ZnSc2O4 (Fd-3m)

This crystal was built from ZnGa2O4 (Fd-3m) by replacing Ga by Sc.

We optimised the atoms and lattice with plane-wave PBEsol, keeping the symmetry. We then ran the hybrid HSE03 on the result. For comparison we relaxed it with the machine-learned potential SevenNet-0 and r2SCAN.

Computing times, on virtual CPUs of a shared Intel Xeon (Granite Rapids) server
Method | k-points | One run
PBEsol | 6×6×6 | 54 s on 1 CPU
r2SCAN | 6×6×6 | 23 s on 1 CPU
HSE03 | 3×3×3 | 71 s on 1 CPU
SevenNet-0 | n/a | under 1 s on 1 CPU
One run is the wall time to compute the 14-atom cell from scratch, at fixed geometry with those k-points, plus any analysis of its bands, orbitals and charges, which differs between methods.

Property | PBEsol | HSE03 | SevenNet-0 | r2SCAN
Band gap (eV) | 3.01 | 4.67 | n/a | 3.66
Formation energy (eV/atom) | −2.981 | n/a | −2.942 | −3.192
Volume per atom (Å³) | 11.73 | n/a | 12.28 | 11.87
Bulk modulus (GPa) | 162 | n/a | 144 | 165
Harmonic-mean electron mass (m_e) | 0.432 | n/a | n/a | 0.473
Harmonic-mean hole mass (m_e) | 0.93 | n/a | n/a | 1.00
Shear modulus (GPa) | 77 | n/a | 62 | 80
Debye temperature from elasticity (K) | 609 | n/a | 552 | 622
Highest TO phonon at Γ (cm⁻¹) | 620 | n/a | 595 | 634

In PBEsol the gap is direct; the valence edge is mainly O p; the conduction edge is mainly Sc d and Zn s.

At 0 K, PBEsol finds no imaginary vibration at the zone centre.

Cubic, Fd-3m (No. 227, origin choice 1), with a = 8.693 Å
O 32e (0.134, 0.134, 0.366)
Zn 8b (0, 0, 1/2)
Sc 16c (0.125, 0.125, 0.125)

Sc has 6 O at 2.10 Å; Zn has 4 O at 2.01 Å.